Relaxed structures: In3Al2P4Sb

In In3Al2P4Sb, every Sb atom was replaced by N or Bi. Each began in the structure of In3Al2P4Sb, and the atoms and the lattice relaxed within its symmetry.

In3Al2P4Sb (R3m), relaxed in r2SCAN+rVV10 (our DFT code):
{"group": "R3m", "cell": {"a": 4.14, "c": 50.784}, "sites": [["Al", "3a", 0, 0, 0.2029], ["Al", "3a", 0, 0, 0.7974], ["In", "3a", 0, 0, 0.4005], ["In", "3a", 0, 0, 0.5995], ["In", "3a", 0, 0, 0], ["P", "3a", 0, 0, 0.0501], ["P", "3a", 0, 0, 0.2492], ["P", "3a", 0, 0, 0.4511], ["P", "3a", 0, 0, 0.6496], ["Sb", "3a", 0, 0, 0.8497]]}

In3Al2P4Sb (R3m), relaxed in WC (SIESTA):
{"group": "R3m", "cell": {"a": 4.162, "c": 51.022}, "sites": [["Al", "3a", 0, 0, 0.2026], ["Al", "3a", 0, 0, 0.7972], ["In", "3a", 0, 0, 0], ["In", "3a", 0, 0, 0.4005], ["In", "3a", 0, 0, 0.5994], ["P", "3a", 0, 0, 0.3503], ["P", "3a", 0, 0, 0.5489], ["P", "3a", 0, 0, 0.7508], ["P", "3a", 0, 0, 0.9499], ["Sb", "3a", 0, 0, 0.1503]]}

In3Al2P4N (R3m), unstable to distortion according to a learned potential, relaxed in r2SCAN (our DFT code):
{"group": "R3m", "cell": {"a": 3.921, "c": 48.305}, "sites": [["Al", "3a", 0, 0, 0.1916], ["Al", "3a", 0, 0, 0.8097], ["In", "3a", 0, 0, 0.0005], ["In", "3a", 0, 0, 0.4072], ["In", "3a", 0, 0, 0.5939], ["N", "3a", 0, 0, 0.8485], ["P", "3a", 0, 0, 0.0528], ["P", "3a", 0, 0, 0.2398], ["P", "3a", 0, 0, 0.4598], ["P", "3a", 0, 0, 0.6462]]}

In3Al2P4N (R3m), unstable to distortion according to a learned potential, relaxed in PBEsol (our DFT code):
{"group": "R3m", "cell": {"a": 3.905, "c": 48.153}, "sites": [["Al", "3a", 0, 0, 0.1902], ["Al", "3a", 0, 0, 0.8087], ["In", "3a", 0, 0, 0.4061], ["In", "3a", 0, 0, 0.5928], ["In", "3a", 0, 0, 0.9994], ["N", "3a", 0, 0, 0.1513], ["P", "3a", 0, 0, 0.3539], ["P", "3a", 0, 0, 0.5403], ["P", "3a", 0, 0, 0.7602], ["P", "3a", 0, 0, 0.9473]]}

In3Al2P4N (R3m), unstable to distortion according to a learned potential, relaxed in r2SCAN+rVV10 (our DFT code):
{"group": "R3m", "cell": {"a": 3.907, "c": 48.218}, "sites": [["Al", "3a", 0, 0, 0.1903], ["Al", "3a", 0, 0, 0.8084], ["In", "3a", 0, 0, 0.406], ["In", "3a", 0, 0, 0.5928], ["In", "3a", 0, 0, 0.9994], ["N", "3a", 0, 0, 0.1515], ["P", "3a", 0, 0, 0.3539], ["P", "3a", 0, 0, 0.5403], ["P", "3a", 0, 0, 0.7602], ["P", "3a", 0, 0, 0.9473]]}

In3Al2P4Bi (R3m), relaxed in PBEsol (our DFT code):
{"group": "R3m", "cell": {"a": 4.158, "c": 51.135}, "sites": [["Al", "3a", 0, 0, 0.2044], ["Al", "3a", 0, 0, 0.7959], ["Bi", "3a", 0, 0, 0.8492], ["In", "3a", 0, 0, 0], ["In", "3a", 0, 0, 0.3998], ["In", "3a", 0, 0, 0.6003], ["P", "3a", 0, 0, 0.0498], ["P", "3a", 0, 0, 0.2504], ["P", "3a", 0, 0, 0.45], ["P", "3a", 0, 0, 0.6501]]}

In3Al2P4Bi (R3m), relaxed in r2SCAN+rVV10 (our DFT code):
{"group": "R3m", "cell": {"a": 4.161, "c": 51.098}, "sites": [["Al", "3a", 0, 0, 0.2037], ["Al", "3a", 0, 0, 0.7959], ["Bi", "3a", 0, 0, 0.1505], ["In", "3a", 0, 0, 0], ["In", "3a", 0, 0, 0.3999], ["In", "3a", 0, 0, 0.6001], ["P", "3a", 0, 0, 0.35], ["P", "3a", 0, 0, 0.5498], ["P", "3a", 0, 0, 0.7499], ["P", "3a", 0, 0, 0.9502]]}

In3Al2P4Bi (R3m), relaxed in WC (SIESTA):
{"group": "R3m", "cell": {"a": 4.185, "c": 51.45}, "sites": [["Al", "3a", 0, 0, 0.2044], ["Al", "3a", 0, 0, 0.7958], ["Bi", "3a", 0, 0, 0.8492], ["In", "3a", 0, 0, 0], ["In", "3a", 0, 0, 0.3999], ["In", "3a", 0, 0, 0.6003], ["P", "3a", 0, 0, 0.0498], ["P", "3a", 0, 0, 0.2503], ["P", "3a", 0, 0, 0.4501], ["P", "3a", 0, 0, 0.6501]]}
